Tetragonal SrNbO2Se from first principles

SrNbO2Se was modelled from SrNbO2S (P4/mmm; itself made from SrNbO3 by substitution) by replacing S by Se.

LDA: plane-wave DFT (VASP), gave the structure
MACE-MPA-0: machine-learned potential, relaxed for itself

Computing times, on virtual CPUs of a shared server
Method | k-points | One run
LDA (VASP) | 9×9×8 | 55 s on 1 CPU
rSCAN (VASP) | 9×9×8 | 5 min on 1 CPU
MACE-MPA-0 | n/a | under 1 s on 1 CPU
One run is the wall time to compute the 5-atom cell from scratch, at fixed geometry with those k-points, plus any analysis of its bands, orbitals and charges, which differs between methods.

A machine-learned potential finds that this structure, once disturbed, distorts and gains at least 123 meV per atom. The density of states is a broadened average over interpolated bands, and can be 20% or more from the value at the Fermi level itself.

data_SrNbO2Se
_symmetry_space_group_name_H-M 'P4/mmm'
_symmetry_Int_Tables_number 123
_cell_length_a 4.046
_cell_length_b 4.046
_cell_length_c 5.104
_cell_angle_alpha 90
_cell_angle_beta 90
_cell_angle_gamma 90
loop_
_atom_site_label
_atom_site_fract_x
_atom_site_fract_y
_atom_site_fract_z
O1 0 0.5 0
Se1 0 0 0.5
Sr1 0.5 0.5 0.5
Nb1 0 0 0

Formation energy (eV/atom): LDA gives −2.376, MACE-MPA-0 gives −2.157
Volume per atom (Å³): LDA gives 16.71, MACE-MPA-0 gives 17.71
Bulk modulus (GPa): LDA gives 135, MACE-MPA-0 gives 100
Density of states at E_F (states/eV per atom): LDA gives 0.30
Shear modulus (GPa): LDA gives 60, MACE-MPA-0 gives 41

It has no band gap in LDA, and the states at the Fermi level are mainly Nb d.

At 0 K, MACE-MPA-0 finds it unstable, with imaginary vibration at the zone centre (down to 120i cm⁻¹).